Relaxed structures: Zr2TiMoS8

A uniaxial stress strained Zr2TiMoS8 along [100]. Positive strain is tensile. Indices refer to the conventional cell of the ordered crystal (P2/m). The atoms and the rest of the lattice relaxed, so that the only stress is the imposed one.

Zr2TiMoS8 (P2/m), -2% uniaxial strain along [100], relaxed in rev-vdW-DF2 (VASP):
{"group": "P2/m", "cell": {"a": 5.899, "b": 3.478, "c": 11.54, "beta": 90.3}, "sites": [["Mo", "1c", 0, 0, 0.5], ["S", "2m", 0.3204, 0, 0.8695], ["S", "2m", 0.3221, 0, 0.3667], ["S", "2n", 0.1531, 0.5, 0.6298], ["S", "2n", 0.1532, 0.5, 0.1261], ["Ti", "1a", 0, 0, 0], ["Zr", "1e", 0.5, 0.5, 0], ["Zr", "1h", 0.5, 0.5, 0.5]]}

Zr2TiMoS8 (P2/m), -1% uniaxial strain along [100], relaxed in rev-vdW-DF2 (VASP):
{"group": "P2/m", "cell": {"a": 5.959, "b": 3.471, "c": 11.521, "beta": 90.03}, "sites": [["Mo", "1c", 0, 0, 0.5], ["S", "2m", 0.3204, 0, 0.8699], ["S", "2m", 0.322, 0, 0.3671], ["S", "2n", 0.1528, 0.5, 0.6294], ["S", "2n", 0.153, 0.5, 0.1258], ["Ti", "1a", 0, 0, 0], ["Zr", "1e", 0.5, 0.5, 0], ["Zr", "1h", 0.5, 0.5, 0.5]]}

Zr2TiMoS8 (P2/m), +1% uniaxial strain along [100], relaxed in rev-vdW-DF2 (VASP):
{"group": "P2/m", "cell": {"a": 6.079, "b": 3.459, "c": 11.48, "beta": 90.37}, "sites": [["Mo", "1c", 0, 0, 0.5], ["S", "2m", 0.3201, 0, 0.1295], ["S", "2m", 0.3213, 0, 0.6322], ["S", "2n", 0.1526, 0.5, 0.3713], ["S", "2n", 0.1531, 0.5, 0.8748], ["Ti", "1a", 0, 0, 0], ["Zr", "1e", 0.5, 0.5, 0], ["Zr", "1h", 0.5, 0.5, 0.5]]}

Zr2TiMoS8 (P2/m), +2% uniaxial strain along [100], relaxed in rev-vdW-DF2 (VASP):
{"group": "P2/m", "cell": {"a": 6.139, "b": 3.454, "c": 11.457, "beta": 90.54}, "sites": [["Mo", "1c", 0, 0, 0.5], ["S", "2m", 0.32, 0, 0.1292], ["S", "2m", 0.3209, 0, 0.6318], ["S", "2n", 0.1526, 0.5, 0.3716], ["S", "2n", 0.1533, 0.5, 0.8751], ["Ti", "1a", 0, 0, 0], ["Zr", "1e", 0.5, 0.5, 0], ["Zr", "1h", 0.5, 0.5, 0.5]]}

Zr2TiMoS8 (P2/m), +2% uniaxial strain along [100], other dimensions held, relaxed in rev-vdW-DF2 (VASP):
{"group": "P2/m", "cell": {"a": 6.139, "b": 3.465, "c": 11.501, "beta": 90.19}, "sites": [["Mo", "1c", 0, 0, 0.5], ["S", "2m", 0.3189, 0, 0.1285], ["S", "2m", 0.3198, 0, 0.6312], ["S", "2n", 0.1538, 0.5, 0.3722], ["S", "2n", 0.1544, 0.5, 0.8757], ["Ti", "1a", 0, 0, 0], ["Zr", "1e", 0.5, 0.5, 0], ["Zr", "1h", 0.5, 0.5, 0.5]]}
